Relaxed structures: CsRbPb2Cl6

In CsRbPb2Cl6, every Pb atom was replaced by Ca, Ge or Sn. Each began in the structure of CsRbPb2Cl6, and the atoms and the lattice relaxed within its symmetry.

CsRbSn2Cl6 (P4/mmm), unstable to distortion according to a learned potential, relaxed in PBEsol (GPAW):
{"group": "P4/mmm", "cell": {"a": 5.505, "c": 11.013}, "sites": [["Cl", "1a", 0, 0, 0], ["Cl", "1b", 0, 0, 0.5], ["Cl", "4i", 0, 0.5, 0.2434], ["Cs", "1d", 0.5, 0.5, 0.5], ["Rb", "1c", 0.5, 0.5, 0], ["Sn", "2g", 0, 0, 0.2482]]}

CsRbCa2Cl6 (P4/mmm), held on the lattice of CsRbPb2Cl6, relaxed in PBEsol (GPAW):
{"group": "P4/mmm", "cell": {"a": 5.607, "c": 11.215}, "sites": [["Ca", "2g", 0, 0, 0.2491], ["Cl", "1a", 0, 0, 0], ["Cl", "1b", 0, 0, 0.5], ["Cl", "4i", 0, 0.5, 0.248], ["Cs", "1d", 0.5, 0.5, 0.5], ["Rb", "1c", 0.5, 0.5, 0]]}
